Crystal record: Co2Al3 (P-3m1)

This crystal was modelled from Pd2Al3 (P-3m1) by replacing Pd by Co.

Method
Structure relaxed by r2SCAN in the program VASP. Also run on that structure: G0W0@PBEsol (VASP) and RPA@r2SCAN (VASP). Relaxed separately: PBEsol (Quantum ESPRESSO).

Computing times, on virtual CPUs of a shared Intel Xeon server
Method | k-points | One run
r2SCAN (VASP) | 9×9×7 | not given
PBEsol (Quantum ESPRESSO) | 9×9×7 | 2.7 min on 1 CPU
r2SCAN+SOC (VASP) | 9×9×7 | not given
TPSS (VASP) | 9×9×7 | not given
mBEEF (VASP) | 9×9×7 | not given
HSE06 (VASP) | 8×8×6 | not given
G0W0@PBEsol (VASP) | 8×8×6 | not given
RPA@r2SCAN (VASP) | n/a | not given
PBEsol+DMFT (w2dynamics) | 14×14×10 | not given
One run is the wall time to compute the 5-atom cell from scratch, at fixed geometry with those k-points, plus any analysis of its bands, orbitals and charges, which differs between methods. HSE06 (VASP) takes its exact exchange from every second k-point along each axis. G0W0@PBEsol (VASP) takes its exchange and screening from every second k-point along each axis. The RPA's time for a cell covers about twenty starts of its program, on the primitive cell and several k-meshes, which count as one run. DMFT's k-points and times are for primitive cells, which can have fewer atoms, and one run covers its bands and all the iterations of its loop.

The properties listed below are for a state with no moment on Co. The RPA's numerical error is about 5 meV per atom in a crystal with a clear gap and 15 in one without, or at times three times that, so it doesn't resolve smaller differences. Its formation energies count from magnetic elements whose own energies can be 0.1 to 0.2 eV per atom off. The density of states is a broadened average over interpolated bands, and can be 20% or more from the value at the Fermi level itself.

Structure
The crystal is trigonal (P-3m1). Its primitive cell in POSCAR format:
Co2Al3
1.0
3.9878 0 0
-1.9939 3.4535 0
0 0 4.8343
Al Co
3 2
Direct
0 0 0
0.3333 0.6667 0.6456
0.6667 0.3333 0.3544
0.3333 0.6667 0.1423
0.6667 0.3333 0.8577

Properties
Method | Formation energy (eV/atom) | Volume per atom (Å³) | Density of states at E_F (states/eV per atom)
r2SCAN | −0.384 | 13.32 | 0.76
G0W0@PBEsol | n/a | n/a | 0.86
PBEsol | −0.427 | 13.28 | 0.78
RPA@r2SCAN | −0.360 | n/a | n/a

It has no band gap in r2SCAN, and the states at the Fermi level are mainly Co d. It has none in HSE06 either. The force field EAM disagrees on the volume per atom, giving 15.49 Å³. The hybrid HSE06 in the program VASP disagrees on the density of states at E_F, giving 0.51 states/eV per atom. Dynamical mean-field theory (PBEsol+DMFT in w2dynamics; U = 7.3 eV and J = 0.88 eV on Co d) describes the paramagnet at 600 K. Such results depend on U and J. The paramagnet is a Fermi liquid. It has a mass enhancement of 1.3 and no large unscreened d moment.

Stability
At 0 K, the machine-learned potential PET-OMat-S finds no imaginary vibration in a supercell of 40 atoms.